Relaxed structures: TiSiO4

Biaxial strain was applied to TiSiO4 in the (110) plane. Positive strain is tensile. Indices refer to the conventional cell of the ordered crystal (I-4). On the cubic axes of the simpler crystal in which O and Si aren't told apart, (110) is of the type {100}. The atoms and the rest of the lattice relaxed, so that the only stress is the imposed one.

TiSiO4 (I-4), -0.5% biaxial strain in the (110) plane, relaxed in PBE (VASP):
{"group": "C2", "cell": {"a": 7.91, "b": 7.911, "c": 5.628, "beta": 134.65}, "sites": [["O", "4c", 0.004, 0.1187, 0.241], ["O", "4c", 0.2371, 0.8813, 0.2323], ["Si", "2a", 0, 0, 0], ["Ti", "2b", 0, 0.25, 0.5]]}

TiSiO4 (I-4), +0.5% biaxial strain in the (110) plane, relaxed in PBE (VASP):
{"group": "C2", "cell": {"a": 7.891, "b": 7.991, "c": 5.615, "beta": 134.64}, "sites": [["O", "4c", 0.0022, 0.8816, 0.2394], ["O", "4c", 0.2373, 0.1184, 0.2344], ["Si", "2a", 0, 0, 0], ["Ti", "2b", 0, 0.75, 0.5]]}

TiSiO4 (I-4), +1% biaxial strain in the (110) plane, relaxed in PBE (VASP):
{"group": "C2", "cell": {"a": 7.832, "b": 8.03, "c": 5.608, "beta": 134.29}, "sites": [["O", "4c", 0.0014, 0.8817, 0.2387], ["O", "4c", 0.2374, 0.1183, 0.2345], ["Si", "2a", 0, 0, 0], ["Ti", "2b", 0, 0.75, 0.5]]}

TiSiO4 (I-4), +1% biaxial strain in the (110) plane, other dimensions held, relaxed in PBE (VASP):
{"group": "C2", "cell": {"a": 7.95, "b": 8.03, "c": 5.65, "beta": 134.71}, "sites": [["O", "4c", 0, 0.8816, 0.7629], ["O", "4c", 0.2371, 0.1184, 0.2366], ["Si", "2a", 0, 0, 0], ["Ti", "2b", 0, 0.75, 0.5]]}
